Relaxed structures from a DFT study of B on Zr's site in ZrO2 (P42/nmc)

They can include metastable forms and reference structures, such as a clean host or a free molecule. Learned potentials proposed many of the starting structures, and made any amorphous part.

A periodic cell (BO96Zr47, charge +3), relaxed in r2SCAN:
144
Lattice="0 -7.2017 10.4544 7.2017 -10.8025 0 7.2017 10.8025 0" pbc="T T T"
O 8.152 -6.278 0.212
O 4.499 -2.769 0.241
O 11.744 0.908 0.247
O 4.525 4.586 0.205
O 8.146 8.073 0.245
O 4.549 -6.352 0.269
O 8.06 -2.674 0.314
O 11.742 -2.658 0.252
O 0.985 0.88 0.342
O 8.064 0.895 0.285
O 8.049 4.449 0.298
O 4.384 0.893 0.521
Zr 4.552 2.828 1.204
Zr 8.076 -8.082 1.264
Zr 4.561 -4.556 1.324
Zr 8.107 -4.51 1.258
Zr 11.718 -4.443 1.28
Zr 0.998 -0.971 1.293
Zr 4.439 -1.015 1.298
Zr 8.075 -0.89 1.35
Zr 11.802 -0.86 1.331
Zr 11.734 2.666 1.332
Zr 8.057 6.281 1.304
Zr 8.088 2.667 1.352
O 6.33 -8.126 2.348
O 9.96 -8.055 2.301
O 9.905 -4.41 2.333
O 9.947 -0.874 2.308
O 2.699 -4.522 2.367
O 6.363 -4.532 2.359
O 2.693 -1.201 2.387
O 13.663 -0.762 2.4
O 6.157 -0.677 2.447
O 6.217 2.473 2.386
O 9.932 2.675 2.367
O 6.268 6.223 2.363
O 8.125 -6.294 2.837
O 0.835 -2.841 2.831
O 4.576 -2.805 2.839
O 4.514 -6.299 2.904
O 11.761 -2.615 2.86
O 8.054 -2.528 2.919
O 8.176 0.885 2.918
O 11.787 0.889 2.878
O 8.06 4.391 2.909
O 4.503 4.493 2.853
O 8.38 -9.576 3.057
B 9.627 -8.936 3.443
O 3.672 0.961 3.417
Zr 2.698 -2.9 3.786
Zr 2.697 -6.38 3.93
Zr 6.338 -6.254 3.922
Zr 9.899 -6.182 3.898
Zr 13.512 -2.661 3.919
Zr 9.909 -2.632 3.904
Zr 10.035 0.914 3.893
Zr 6.48 -9.874 3.966
Zr 6.293 -2.659 3.958
Zr 6.468 0.904 3.988
Zr 6.273 4.538 3.96
O 3.512 0.17 4.589
O 9.643 -8.143 4.657
O 9.893 -4.422 4.945
O 6.286 -11.736 5.008
O 6.335 -8.049 4.954
O 2.642 -4.611 4.958
O 6.229 -4.439 4.979
O 13.549 -4.433 4.981
O 9.893 -0.844 4.976
O 6.118 2.682 4.983
O 9.874 2.672 5.004
O 6.237 -0.903 5.074
O 1.157 -2.555 5.41
O 4.279 -2.644 5.445
O 4.549 -9.873 5.479
O 4.508 -6.307 5.543
O 11.625 -6.262 5.481
O 8.109 -6.232 5.481
O 8.108 -2.668 5.515
O 11.67 -2.669 5.484
O 7.983 0.925 5.507
O 8.008 4.483 5.535
O 7.903 -9.943 5.598
O 4.336 0.807 5.598
Zr 8.099 -8.097 6.45
Zr 4.516 -4.503 6.537
Zr 0.946 -4.448 6.504
Zr 11.72 -4.435 6.543
Zr 11.712 -0.859 6.516
Zr 7.995 -11.676 6.62
Zr 4.551 -8.101 6.573
Zr 11.781 -7.992 6.59
Zr 8.13 -4.468 6.563
Zr 8.163 -0.884 6.554
Zr 8.181 2.73 6.596
Zr 4.65 -1.032 6.696
O 9.921 -11.711 7.385
O 9.912 -8.139 7.45
O 6.245 -11.724 7.648
O 2.752 -8.065 7.609
O 6.343 -8.085 7.601
O 9.939 -4.553 7.581
O 6.321 -4.461 7.581
O 13.523 -4.534 7.565
O 2.719 -4.427 7.556
O 9.94 -0.885 7.596
O 6.351 2.725 7.611
O 6.419 -0.947 7.685
O 8.075 -13.499 8.058
O 4.528 -9.877 8.098
O 11.732 -6.379 8.101
O 0.964 -6.28 8.147
O 8.124 -6.291 8.114
O 11.71 -2.759 8.107
O 4.554 -2.666 8.098
O 8.173 -2.74 8.134
O 4.584 0.868 8.081
O 8.152 0.925 8.103
O 8.114 -9.963 8.162
O 4.534 -6.251 8.204
Zr 9.95 -9.862 9.095
Zr 9.918 -6.295 9.144
Zr 13.552 -6.31 9.145
Zr 2.69 -2.688 9.089
Zr 6.298 -13.517 9.155
Zr 2.743 -9.963 9.156
Zr 6.318 -9.9 9.182
Zr 2.74 -6.31 9.222
Zr 6.367 -6.328 9.162
Zr 6.378 -2.701 9.177
Zr 9.945 -2.744 9.181
Zr 6.361 0.917 9.174
O 9.911 -11.66 10.103
O 9.884 -8.095 10.142
O 6.395 -15.319 10.195
O 6.312 -11.722 10.217
O 2.739 -8.143 10.211
O 6.247 -8.103 10.239
O 13.559 -8.099 10.222
O 2.748 -4.451 10.157
O 6.244 -4.517 10.209
O 9.888 -4.528 10.224
O 9.901 -0.962 10.212
O 6.351 -0.877 10.232

A periodic cell (BO40Zr19, charge +2, atomic moments summing to 0.9 μB), relaxed in r2SCAN:
60
Lattice="3.6008 7.2017 -5.2272 3.6008 7.2017 5.2272 7.2017 -3.6008 -5.2272" pbc="T T T"
O 9.869 2.84 -8.077
O 10.036 6.12 -7.978
O 7.956 4.508 -7.623
Zr 9.772 4.5 -6.598
Zr 6.256 4.385 -6.423
O 6.229 6.291 -5.646
O 10.221 2.856 -5.495
O 13.451 10.023 -5.444
O 6.314 2.666 -5.313
O 10.019 6.208 -5.299
O 8.156 4.449 -5.065
O 11.884 8.067 -4.928
O 8.414 0.978 -4.839
O 8.171 8.061 -4.841
Zr 4.456 6.323 -3.95
Zr 8.057 9.932 -3.991
Zr 8.252 -0.836 -3.882
Zr 8.018 6.233 -3.912
Zr 11.647 9.958 -3.922
Zr 8.072 2.72 -3.817
Zr 4.572 2.74 -3.743
Zr 11.525 6.548 -3.601
O 6.235 5.644 -3.239
O 9.938 2.619 -2.887
O 2.661 2.661 -2.927
O 6.399 10.227 -2.847
O 6.32 2.761 -2.721
O 9.695 6.533 -2.68
O 9.691 9.75 -2.718
O 8.207 4.467 -2.353
O 4.932 7.835 -2.395
O 8.265 11.956 -2.426
O 8.041 0.94 -2.305
O 4.385 4.438 -2.339
O 11.651 8.187 -2.265
O 4.611 0.878 -2.225
O 7.484 7.8 -2.179
B 6.138 7.617 -1.566
Zr 6.352 11.901 -1.459
Zr 2.624 0.907 -1.424
Zr 6.292 4.522 -1.363
Zr 9.423 8.135 -1.271
Zr 2.662 4.575 -1.247
Zr 9.874 4.646 -1.166
Zr 6.359 0.852 -1.128
O 6.054 6.462 -0.693
O 5.949 8.85 -0.543
O 2.765 2.684 -0.28
O 6.409 2.662 -0.138
O 9.944 6.449 -0.109
O 7.85 11.526 0.14
O 0.908 0.958 0.246
O 4.633 4.487 0.221
O 8.012 4.65 0.27
O 4.987 8.49 0.318
O 8.127 8.177 0.378
Zr 4.563 6.267 1.237
Zr 8.237 6.396 1.399
O 6.339 6.682 2.091
O 4.338 8.238 2.812

A periodic cell (BO40Zr19, charge +3), relaxed in HSE06:
60
Lattice="3.6008 7.2017 -5.2272 3.6008 7.2017 5.2272 7.2017 -3.6008 -5.2272" pbc="T T T"
O 9.871 2.79 -8.12
O 9.994 6.068 -8.021
O 8.003 4.497 -7.695
Zr 9.721 4.401 -6.578
Zr 6.242 4.47 -6.547
Zr 9.914 7.922 -6.419
O 6.343 6.302 -5.572
O 6.135 2.681 -5.51
O 9.99 2.662 -5.457
O 13.305 10.003 -5.525
O 9.972 6.124 -5.374
O 8.069 0.939 -5.103
O 8.065 4.406 -5.096
O 4.418 4.615 -5.021
O 11.829 7.964 -5.031
O 8.174 8.041 -4.833
Zr 11.668 9.936 -4.071
Zr 8.113 -0.803 -3.99
Zr 4.443 2.825 -3.979
Zr 8.007 6.17 -3.972
Zr 8.072 2.659 -3.909
Zr 4.521 6.3 -3.89
Zr 8.08 9.89 -3.932
Zr 11.581 6.326 -3.821
O 6.269 10.28 -3.096
O 2.664 2.544 -3.012
O 9.848 2.523 -2.875
O 6.256 2.824 -2.942
O 6.295 6.017 -2.917
O 9.909 9.795 -2.926
O 9.761 6.46 -2.804
O 8.189 4.411 -2.47
O 7.942 0.918 -2.428
O 4.392 4.421 -2.439
O 11.738 8.034 -2.449
O 8.141 11.736 -2.405
O 4.588 0.777 -2.316
O 7.896 8.387 -2.1
O 4.622 7.958 -1.993
Zr 6.296 4.317 -1.493
Zr 2.681 0.882 -1.438
Zr 9.943 8.122 -1.384
Zr 6.223 11.71 -1.414
Zr 2.686 4.507 -1.347
Zr 9.825 4.582 -1.249
O 5.472 7.625 -0.932
B 7.251 8.641 -0.91
O 6.687 9.84 -0.533
O 2.786 2.694 -0.393
O 6.432 2.567 -0.335
O 9.869 6.354 -0.177
O 7.831 4.687 0.135
O 4.775 4.543 0.162
O 7.847 8.015 0.221
O 4.815 7.981 0.266
O 0.916 0.917 0.377
Zr 4.407 6.143 1.38
Zr 8.203 6.288 1.417
O 6.282 6.396 2.186
O 4.358 8.119 2.845

A periodic cell (BO40Zr19, charge +2, net moment 1 μB), relaxed in HSE06:
60
Lattice="3.6008 7.2017 -5.2272 3.6008 7.2017 5.2272 7.2017 -3.6008 -5.2272" pbc="T T T"
O 10.049 2.85 -8.084
O 8.051 4.415 -7.664
Zr 6.304 4.384 -6.612
Zr 9.953 4.503 -6.473
O 6.282 6.201 -5.703
O 9.891 2.61 -5.46
O 9.831 6.39 -5.462
O 6.416 2.735 -5.449
O 13.515 9.919 -5.441
O 8.221 4.469 -5.065
O 8.057 0.858 -4.967
O 11.754 8.136 -4.966
O 4.738 8.032 -4.795
O 7.924 8.104 -4.702
Zr 8.195 10.051 -4.076
Zr 8.168 2.706 -3.976
Zr 4.55 6.126 -4.031
Zr 8.134 6.209 -4.008
Zr 8.116 -0.976 -3.873
Zr 4.563 2.586 -3.866
Zr 11.658 6.332 -3.917
Zr 11.733 9.919 -3.88
O 6.318 5.892 -3.123
O 2.694 2.595 -2.979
O 6.302 -0.993 -2.819
O 9.903 2.609 -2.806
O 6.392 2.72 -2.84
O 9.78 6.603 -2.775
O 6.474 9.741 -2.761
O 9.805 9.691 -2.823
O 4.49 4.382 -2.45
O 8.142 11.715 -2.48
O 8.157 0.778 -2.383
O 8.225 4.467 -2.444
O 11.831 8.185 -2.367
O 4.567 0.952 -2.233
O 4.647 8.486 -2.082
B 5.902 8.964 -1.628
Zr 6.356 4.431 -1.48
O 6.829 7.67 -1.489
Zr 2.787 4.534 -1.365
Zr 2.72 0.927 -1.259
Zr 6.417 0.887 -1.306
Zr 9.882 4.461 -1.279
Zr 6.342 11.709 -1.307
Zr 10.11 8.055 -1.138
O 6.334 6.735 -0.73
O 6.018 9.761 -0.456
O 6.279 2.657 -0.248
O 2.818 2.816 -0.247
O 10.075 6.167 -0.174
O 4.798 4.688 0.12
O 7.978 4.557 0.17
O 7.971 11.537 0.155
O 8.468 8.059 0.342
O 4.069 8.133 0.478
Zr 8.21 6.276 1.324
Zr 4.439 6.361 1.345
O 6.337 6.474 2.067
O 4.463 8.146 3.002

A periodic cell (BO40Zr19, charge +1), relaxed in HSE06:
60
Lattice="3.6008 7.2017 -5.2272 3.6008 7.2017 5.2272 7.2017 -3.6008 -5.2272" pbc="T T T"
O 9.887 2.805 -8.07
O 10.106 6.034 -8.031
O 8.07 4.541 -7.643
Zr 6.322 4.434 -6.581
Zr 9.961 4.457 -6.426
O 6.355 6.275 -5.675
O 6.128 2.7 -5.52
O 9.79 6.356 -5.473
O 13.38 9.984 -5.45
O 9.889 2.579 -5.442
O 7.973 0.954 -5.067
O 8.138 4.429 -5.044
O 4.333 4.539 -5.013
O 11.834 7.998 -5.022
O 7.985 8.149 -4.907
O 11.223 4.532 -4.717
Zr 8.153 -0.789 -4.029
Zr 4.429 2.732 -4.024
Zr 8.026 6.262 -4.047
Zr 11.697 9.914 -4.008
Zr 8.139 2.687 -3.888
Zr 4.49 6.273 -3.878
Zr 11.539 6.305 -3.852
Zr 8.104 9.98 -3.945
O 6.307 5.847 -3.101
O 6.303 10.32 -3.1
O 6.259 2.797 -2.925
O 9.901 9.848 -2.919
O 9.91 2.594 -2.827
O 9.735 6.469 -2.836
O 4.614 0.821 -2.395
O 8.022 0.956 -2.416
O 4.371 4.391 -2.42
O 8.174 4.391 -2.404
O 11.672 8.108 -2.434
O 8.191 11.77 -2.397
O 7.88 8.349 -2.165
O 4.822 7.649 -1.914
Zr 6.268 4.382 -1.502
Zr 2.737 0.913 -1.387
Zr 2.615 4.542 -1.398
Zr 9.819 8.106 -1.354
Zr 6.316 11.645 -1.379
Zr 6.344 0.874 -1.297
Zr 9.83 4.509 -1.255
O 5.907 7.334 -1.012
B 7.008 8.386 -0.989
O 6.566 9.705 -0.562
O 2.706 2.774 -0.404
O 6.389 2.618 -0.301
O 9.895 6.294 -0.194
O 4.815 4.615 0.175
O 7.868 4.643 0.179
O 7.941 7.961 0.152
O 1.02 0.898 0.481
Zr 4.438 6.301 1.318
Zr 8.258 6.238 1.424
O 6.309 6.499 2.072
O 6.238 9.749 2.171
O 4.425 8.173 3.043

A periodic cell (BO40Zr19, net moment 1 μB), relaxed in HSE06:
60
Lattice="3.6008 7.2017 -5.2272 3.6008 7.2017 5.2272 7.2017 -3.6008 -5.2272" pbc="T T T"
O 9.983 2.854 -8.065
O 10.092 5.982 -8.069
O 8.091 4.434 -7.604
Zr 6.342 4.462 -6.594
Zr 9.997 4.491 -6.425
O 6.3 6.245 -5.608
O 9.931 2.614 -5.468
O 6.224 2.778 -5.499
O 9.807 6.393 -5.501
O 13.405 9.936 -5.428
O 8.002 0.963 -5.038
O 4.243 4.428 -4.982
O 8.207 4.479 -4.996
O 11.842 8.015 -5.016
O 7.969 8.161 -4.836
O 11.243 4.557 -4.727
Zr 8.149 -0.8 -4.04
Zr 8.063 6.298 -3.951
Zr 8.109 10.023 -3.96
Zr 4.503 2.653 -3.939
Zr 8.124 2.714 -3.896
Zr 4.5 6.211 -3.941
Zr 11.606 6.33 -3.873
Zr 11.709 9.905 -3.932
O 6.292 5.833 -3.102
O 6.31 10.265 -3.07
O 2.662 2.568 -3.004
O 6.301 2.805 -2.856
O 9.805 6.538 -2.861
O 9.826 9.774 -2.876
O 9.9 2.606 -2.844
O 8.023 0.9 -2.4
O 4.407 4.43 -2.351
O 8.188 4.479 -2.354
O 11.718 8.189 -2.438
O 8.169 11.749 -2.356
O 4.583 0.843 -2.246
O 7.688 8.067 -2.068
O 5.055 7.958 -1.996
Zr 2.622 4.558 -1.388
Zr 6.288 4.568 -1.403
Zr 6.303 11.513 -1.356
Zr 2.721 0.904 -1.303
Zr 6.359 0.96 -1.258
Zr 9.874 4.431 -1.254
Zr 9.685 8.102 -1.277
B 6.394 8.172 -1.293
O 6.139 6.85 -0.57
O 6.378 9.479 -0.534
O 2.692 2.784 -0.372
O 9.986 6.222 -0.264
O 6.402 2.679 -0.238
O 4.781 4.6 0.243
O 7.924 4.623 0.245
O 1.047 0.87 0.434
O 8.485 8.028 0.47
Zr 4.488 6.354 1.326
Zr 8.28 6.253 1.42
O 6.357 6.406 2.185
O 4.461 8.092 3.003

A periodic cell (BO40Zr19, charge -1), relaxed in HSE06:
60
Lattice="3.6008 7.2017 -5.2272 3.6008 7.2017 5.2272 7.2017 -3.6008 -5.2272" pbc="T T T"
O 9.96 2.851 -8.123
O 8.068 4.501 -7.588
Zr 6.316 4.463 -6.55
Zr 9.792 4.548 -6.534
O 6.369 2.716 -5.516
O 9.942 2.744 -5.531
O 6.2 6.226 -5.498
O 9.993 6.345 -5.488
O 13.583 9.875 -5.542
O 4.348 4.325 -5.025
O 8.174 4.545 -4.978
O 8.029 8.04 -5.044
O 8.187 0.929 -4.921
O 11.758 8.161 -4.913
O 4.552 8.058 -4.747
Zr 4.492 6.13 -4
Zr 8.128 -0.874 -3.896
Zr 4.563 2.603 -3.883
Zr 8.136 2.726 -3.939
Zr 8.114 9.794 -3.941
Zr 11.74 9.943 -3.914
Zr 8.034 6.352 -3.823
Zr 11.669 6.434 -3.825
O 6.366 10.233 -3.051
O 2.699 2.645 -2.982
O 6.282 -0.966 -2.899
O 9.91 2.631 -2.923
O 6.322 2.698 -2.908
O 6.251 6.07 -2.943
O 9.886 6.257 -2.859
O 9.921 9.956 -2.903
O 8.194 8.109 -2.534
O 4.519 0.925 -2.362
O 4.438 4.465 -2.363
O 8.185 11.825 -2.363
O 8.054 0.897 -2.316
O 8.117 4.467 -2.32
O 11.709 8.1 -2.335
O 4.638 8.422 -1.997
Zr 6.322 11.688 -1.427
Zr 2.69 0.841 -1.317
Zr 6.292 0.917 -1.305
Zr 9.894 4.493 -1.283
Zr 6.26 4.578 -1.311
Zr 9.789 8.096 -1.342
Zr 2.693 4.492 -1.242
B 5.212 8.712 -0.81
O 6 9.763 -0.467
O 2.647 2.655 -0.36
O 6.281 2.699 -0.274
O 9.999 6.298 -0.3
O 6.298 6.137 -0.102
O 4.42 4.455 0.247
O 8.221 4.484 0.267
O 4.576 8.141 0.326
O 8.298 8.097 0.278
Zr 8.08 6.325 1.237
Zr 4.596 6.204 1.296
O 6.355 6.379 2.383
O 4.487 8.072 2.958

A periodic cell (BO40Zr19, charge +3), relaxed in DD-RSH-CAM:
60
Lattice="3.6008 7.2017 -5.2272 3.6008 7.2017 5.2272 7.2017 -3.6008 -5.2272" pbc="T T T"
O 9.861 2.794 -8.134
O 9.987 6.071 -8.028
O 8.001 4.513 -7.691
Zr 9.715 4.402 -6.579
Zr 6.246 4.474 -6.544
Zr 9.913 7.916 -6.419
O 6.357 6.308 -5.59
O 13.291 9.996 -5.551
O 6.144 2.685 -5.526
O 9.982 2.657 -5.475
O 9.962 6.125 -5.376
O 8.06 0.936 -5.091
O 8.072 4.402 -5.085
O 4.425 4.631 -5.008
O 11.829 7.958 -5.029
O 8.19 8.042 -4.809
Zr 11.668 9.938 -4.084
Zr 8.104 -0.803 -3.987
Zr 4.448 2.851 -3.978
Zr 8.014 6.167 -3.978
Zr 8.073 2.658 -3.911
Zr 4.519 6.306 -3.872
Zr 8.076 9.881 -3.92
Zr 11.576 6.325 -3.82
O 6.263 10.278 -3.106
O 2.669 2.542 -3.026
O 6.255 2.833 -2.959
O 9.854 2.505 -2.901
O 6.3 6.008 -2.923
O 9.916 9.789 -2.942
O 9.764 6.456 -2.806
O 8.185 4.409 -2.463
O 7.945 0.914 -2.419
O 4.395 4.425 -2.424
O 11.741 8.015 -2.434
O 8.149 11.736 -2.399
O 4.584 0.76 -2.3
O 7.915 8.403 -2.082
O 4.597 7.931 -1.968
Zr 2.68 0.884 -1.451
Zr 6.298 4.306 -1.494
Zr 9.954 8.123 -1.385
Zr 6.225 11.71 -1.424
Zr 2.682 4.497 -1.342
Zr 9.82 4.586 -1.247
O 5.442 7.629 -0.908
B 7.294 8.665 -0.894
O 6.712 9.852 -0.542
O 6.444 2.567 -0.351
O 2.776 2.689 -0.403
O 9.861 6.354 -0.184
O 7.838 4.678 0.135
O 4.77 4.526 0.172
O 7.864 8.033 0.234
O 4.781 7.987 0.271
O 0.904 0.912 0.4
Zr 4.407 6.134 1.363
Zr 8.198 6.291 1.413
O 6.273 6.409 2.162
O 4.357 8.13 2.859

A periodic cell (BO40Zr19, charge +2, net moment 1 μB), relaxed in DD-RSH-CAM:
60
Lattice="3.6008 7.2017 -5.2272 3.6008 7.2017 5.2272 7.2017 -3.6008 -5.2272" pbc="T T T"
O 10.057 2.845 -8.096
O 8.053 4.411 -7.649
Zr 6.304 4.381 -6.62
Zr 9.946 4.507 -6.462
O 6.282 6.195 -5.716
O 9.891 2.609 -5.468
O 6.428 2.739 -5.458
O 9.83 6.393 -5.467
O 13.518 9.917 -5.454
O 8.228 4.466 -5.051
O 8.06 0.856 -4.95
O 11.745 8.142 -4.946
O 4.741 8.029 -4.783
O 7.924 8.107 -4.686
Zr 8.17 2.706 -3.972
Zr 4.554 6.115 -4.048
Zr 8.14 6.206 -4.009
Zr 8.109 -0.98 -3.86
Zr 4.565 2.58 -3.856
Zr 11.659 6.334 -3.918
Zr 11.741 9.922 -3.873
O 6.321 5.875 -3.143
O 2.692 2.591 -2.998
O 6.297 -0.989 -2.821
O 9.906 2.602 -2.819
O 6.392 2.729 -2.847
O 9.786 6.597 -2.782
O 6.463 9.743 -2.772
O 9.813 9.705 -2.842
O 8.14 11.712 -2.474
O 8.149 0.784 -2.366
O 4.489 4.38 -2.445
O 8.236 4.466 -2.434
O 11.835 8.185 -2.348
O 4.567 0.959 -2.22
O 4.638 8.506 -2.073
B 5.889 8.979 -1.636
Zr 6.359 4.428 -1.486
O 6.8 7.676 -1.485
Zr 2.794 4.536 -1.366
Zr 2.72 0.92 -1.257
Zr 6.414 0.89 -1.301
Zr 9.891 4.458 -1.279
Zr 6.342 11.712 -1.312
Zr 10.121 8.049 -1.126
O 6.319 6.743 -0.747
O 6.001 9.77 -0.476
O 6.266 2.66 -0.265
O 2.823 2.813 -0.268
O 10.081 6.16 -0.175
O 4.787 4.694 0.122
O 7.987 4.556 0.183
O 7.971 11.523 0.162
O 8.476 8.055 0.361
O 4.068 8.135 0.483
Zr 4.593 2.855 1.143
Zr 8.213 6.276 1.33
Zr 4.439 6.362 1.345
O 6.339 6.466 2.054
O 4.469 8.138 3.012

A periodic cell (BO40Zr19, charge +1), relaxed in DD-RSH-CAM:
60
Lattice="3.6008 7.2017 -5.2272 3.6008 7.2017 5.2272 7.2017 -3.6008 -5.2272" pbc="T T T"
O 9.888 2.798 -8.077
O 10.11 6.044 -8.035
O 8.072 4.546 -7.632
Zr 6.327 4.437 -6.589
Zr 9.963 4.454 -6.416
O 6.369 6.273 -5.682
O 9.894 2.57 -5.452
O 6.129 2.706 -5.536
O 9.787 6.354 -5.477
O 13.371 9.986 -5.462
O 7.97 0.954 -5.055
O 8.141 4.425 -5.036
O 4.33 4.551 -5.004
O 11.829 7.99 -5.007
O 7.984 8.15 -4.892
O 11.217 4.525 -4.705
O 4.618 8.098 -4.731
Zr 8.02 6.257 -4.056
Zr 8.154 -0.788 -4.029
Zr 4.419 2.738 -4.042
Zr 11.702 9.906 -4.016
Zr 8.141 2.684 -3.887
Zr 4.494 6.273 -3.869
Zr 8.108 9.978 -3.941
Zr 11.532 6.3 -3.841
O 6.308 5.848 -3.101
O 6.306 10.332 -3.111
O 6.255 2.792 -2.944
O 9.909 9.851 -2.935
O 9.912 2.588 -2.838
O 9.723 6.47 -2.846
O 4.613 0.811 -2.38
O 8.022 0.956 -2.405
O 4.368 4.389 -2.418
O 8.176 4.375 -2.396
O 11.671 8.098 -2.419
O 8.195 11.772 -2.389
O 7.888 8.37 -2.151
O 4.825 7.673 -1.912
Zr 6.265 4.358 -1.514
Zr 2.732 0.913 -1.392
Zr 2.615 4.536 -1.4
Zr 9.816 8.105 -1.351
Zr 6.321 11.652 -1.384
Zr 6.347 0.864 -1.299
Zr 9.822 4.511 -1.249
O 5.905 7.375 -1.02
B 7.016 8.405 -0.99
O 6.584 9.721 -0.57
O 2.698 2.769 -0.416
O 6.39 2.609 -0.316
O 9.892 6.297 -0.199
O 4.813 4.609 0.181
O 7.877 4.636 0.194
O 7.937 7.967 0.158
Zr 4.437 6.294 1.319
Zr 8.26 6.236 1.429
O 6.311 6.495 2.061
O 6.235 9.743 2.16
O 4.416 8.173 3.056

A periodic cell (BO40Zr19, net moment 1 μB), relaxed in DD-RSH-CAM:
60
Lattice="3.6008 7.2017 -5.2272 3.6008 7.2017 5.2272 7.2017 -3.6008 -5.2272" pbc="T T T"
O 9.984 2.848 -8.074
O 10.095 5.984 -8.076
O 8.091 4.436 -7.592
Zr 6.342 4.462 -6.595
Zr 9.993 4.496 -6.417
O 6.303 6.243 -5.614
O 9.933 2.614 -5.479
O 6.215 2.779 -5.514
O 9.801 6.399 -5.506
O 13.404 9.935 -5.437
O 8.005 0.968 -5.023
O 4.239 4.43 -4.971
O 8.209 4.477 -4.983
O 11.834 8.012 -5.005
O 7.961 8.164 -4.823
O 11.238 4.56 -4.716
Zr 8.147 -0.799 -4.047
Zr 8.058 6.298 -3.956
Zr 8.113 10.028 -3.962
Zr 4.501 2.652 -3.943
Zr 8.126 2.712 -3.893
Zr 4.499 6.21 -3.942
Zr 11.6 6.332 -3.865
Zr 11.714 9.903 -3.934
Zr 4.682 -0.955 -3.802
O 6.29 5.829 -3.11
O 6.312 10.275 -3.083
O 2.66 2.563 -3.018
O 9.903 2.608 -2.861
O 6.299 2.806 -2.872
O 9.798 6.542 -2.868
O 9.83 9.781 -2.89
O 8.025 0.898 -2.385
O 11.719 8.186 -2.43
O 4.402 4.429 -2.345
O 8.189 4.477 -2.342
O 8.173 11.745 -2.348
O 4.582 0.842 -2.238
O 7.687 8.07 -2.052
O 5.061 7.965 -1.99
Zr 2.619 4.559 -1.386
Zr 6.284 4.562 -1.41
Zr 6.308 11.508 -1.358
Zr 2.72 0.903 -1.303
Zr 6.359 0.959 -1.262
Zr 9.874 4.426 -1.254
Zr 9.682 8.099 -1.272
B 6.395 8.173 -1.29
O 6.139 6.858 -0.57
O 6.388 9.479 -0.546
O 2.687 2.783 -0.383
O 6.4 2.676 -0.25
O 9.989 6.218 -0.276
O 4.784 4.603 0.248
O 7.934 4.618 0.257
O 1.051 0.869 0.442
O 8.495 8.024 0.481
Zr 4.49 6.359 1.325
O 6.361 6.405 2.178
O 4.459 8.091 3.01

A periodic cell (BO40Zr19, charge -1), relaxed in DD-RSH-CAM:
60
Lattice="3.6008 7.2017 -5.2272 3.6008 7.2017 5.2272 7.2017 -3.6008 -5.2272" pbc="T T T"
O 9.957 2.852 -8.138
O 8.067 4.509 -7.58
Zr 6.312 4.46 -6.557
Zr 9.787 4.551 -6.53
O 13.597 9.869 -5.557
O 6.379 2.715 -5.534
O 9.941 2.746 -5.541
O 6.191 6.222 -5.512
O 9.981 6.352 -5.496
O 4.349 4.315 -5.021
O 8.179 4.547 -4.969
O 8.015 8.037 -5.038
O 8.195 0.925 -4.907
O 11.739 8.174 -4.897
O 4.553 8.054 -4.721
Zr 4.489 6.124 -4.008
Zr 8.116 9.793 -3.95
Zr 8.127 -0.877 -3.888
Zr 4.562 2.598 -3.88
Zr 8.142 2.726 -3.939
Zr 11.741 9.951 -3.912
Zr 8.047 6.35 -3.824
Zr 11.677 6.442 -3.824
O 6.371 10.223 -3.052
O 2.704 2.644 -2.987
O 6.257 6.056 -2.961
O 6.277 -0.962 -2.911
O 9.913 2.628 -2.937
O 6.324 2.699 -2.923
O 9.892 6.244 -2.868
O 9.921 9.973 -2.921
O 8.217 8.109 -2.541
O 4.52 0.935 -2.352
O 4.435 4.465 -2.353
O 8.186 11.828 -2.363
O 8.055 0.9 -2.305
O 8.12 4.464 -2.311
O 11.708 8.097 -2.319
O 4.617 8.438 -1.972
Zr 6.326 11.688 -1.438
Zr 2.692 0.839 -1.319
Zr 6.293 0.917 -1.307
Zr 9.893 4.49 -1.282
Zr 6.259 4.572 -1.327
Zr 9.797 8.091 -1.333
Zr 2.694 4.49 -1.232
B 5.186 8.732 -0.795
O 5.965 9.781 -0.464
O 2.643 2.654 -0.363
O 6.266 2.703 -0.295
O 10.005 6.296 -0.309
O 6.301 6.113 -0.099
O 4.406 4.455 0.255
O 8.242 4.483 0.278
O 4.578 8.147 0.335
O 8.307 8.093 0.285
Zr 8.082 6.319 1.234
Zr 4.605 6.2 1.298
O 6.362 6.389 2.375
O 4.488 8.068 2.977
